Crystal record: Si4SOSe6 (Cm)

This crystal was derived from Si2SSe3 (Cm) by rearranging the S and Se atoms into a pattern of space group C2/m, then replacing 50% of the S by O in an ordered pattern.

HSE06+D3: hybrid DFT (VASP), gave the structure
r2SCAN+D3(BJ): meta-GGA DFT (our DFT code), relaxed for itself
MACE-MPA-0+D3(BJ): machine-learned potential, relaxed for itself

Computing times, on virtual CPUs of a shared AMD EPYC server
Method | k-points | One run
HSE06+D3 (VASP) | 3×3×3 | not given
r2SCAN+D3(BJ) (our DFT code) | 5×5×5 | 2.8 min on 1 CPU
r2SCAN (VASP) | 5×5×5 | not given
PBEsol0 (VASP) | 3×3×3 | not given
MACE-MPA-0+D3(BJ) | n/a | under 1 s on 1 CPU
One run is the wall time to compute the 12-atom cell from scratch, at fixed geometry with those k-points, plus any analysis of its bands, orbitals and charges, which differs between methods. Semilocal runs correct the energies, forces and stresses of HSE06+D3 (VASP) for a coarse k-mesh, and a single run's time leaves them out.

The formation energy's elemental references include the S8 molecule. HSE06+D3 (VASP): In tests on layered crystals, this functional mostly had a layer's own lattice within 1%, but put the layers 2 to 3% too far apart. The HSE06+D3 k-mesh is coarse, which can put its gap about 0.05 eV off.

Property | HSE06+D3 | r2SCAN+D3(BJ) | MACE-MPA-0+D3(BJ)
Band gap (eV) | 3.19 | 2.37 | n/a
Formation energy (eV/atom) | n/a | −0.767 | −0.695
Volume per atom (Å³) | 28.18 | 26.15 | 26.78
Bulk modulus (GPa) | n/a | n/a | 18
Harmonic-mean electron mass (m_e) | 0.921 | n/a | n/a

At 0 K, MACE-MPA-0+D3(BJ) finds no imaginary vibration in a supercell of 48 atoms.

The crystal is monoclinic (Cm). Its primitive cell in extended XYZ format, in Å:
12
Lattice="0 -5.6013 0 -5.9635 -2.8007 -0.2482 -0.4567 -2.8007 -10.1426" pbc="T T T"
Si -0.549 -7.12 -10.137
Si -3.102 -7.018 -5.134
Si -0.549 -4.121 -10.137
Si -3.102 -4.223 -5.134
O -6.219 -5.62 -9.376
Se -2.719 -2.82 -3.401
Se -3.497 -8.421 -6.863
Se -1.372 -5.62 -5.534
Se -4.365 -5.62 -0.542
Se -2.159 -5.62 -9.523
Se -4.837 -5.62 -4.749
S -0.552 -5.62 -1.632